Relaxed structures: Mg3Y3Ir2Au

In Mg3Y3Ir2Au, a fraction x of the Y atoms was replaced by Lu. Every composition used one cell of 9 atoms with 3 of these sites, and the atoms and the lattice relaxed.

Mg3Y3Ir2Au (P-62m), relaxed in PBEsol (VASP):
{"group": "P-62m", "cell": {"a": 7.324, "c": 3.983}, "sites": [["Au", "1a", 0, 0, 0], ["Ir", "2d", "1/3", "2/3", 0.5], ["Mg", "3g", 0, 0.2529, 0.5], ["Y", "3f", 0, 0.5823, 0]]}

Mg3Y2LuIr2Au (Amm2), relaxed in PBEsol (VASP):
{"group": "Amm2", "cell": {"a": 3.971, "b": 12.584, "c": 7.309}, "sites": [["Au", "2a", 0, 0, 0.0033], ["Ir", "4e", 0.5, 0.1638, 0.4988], ["Lu", "2a", 0, 0, 0.416], ["Mg", "2b", 0.5, 0, 0.7463], ["Mg", "4e", 0.5, 0.1265, 0.127], ["Y", "4d", 0, 0.2092, 0.7914]]}

Mg3YLu2Ir2Au (Amm2), relaxed in PBEsol (VASP):
{"group": "Amm2", "cell": {"a": 3.957, "b": 12.596, "c": 7.232}, "sites": [["Au", "2a", 0, 0, 0.9969], ["Ir", "4e", 0.5, 0.1692, 0.501], ["Lu", "4d", 0, 0.2081, 0.7914], ["Mg", "2b", 0.5, 0, 0.7463], ["Mg", "4e", 0.5, 0.1271, 0.1268], ["Y", "2a", 0, 0, 0.4184]]}

Mg3Lu3Ir2Au (P-62m), relaxed in PBEsol (VASP):
{"group": "P-62m", "cell": {"a": 7.221, "c": 3.938}, "sites": [["Au", "1a", 0, 0, 0], ["Ir", "2d", "1/3", "2/3", 0.5], ["Lu", "3f", 0, 0.5834, 0], ["Mg", "3g", 0, 0.2546, 0.5]]}
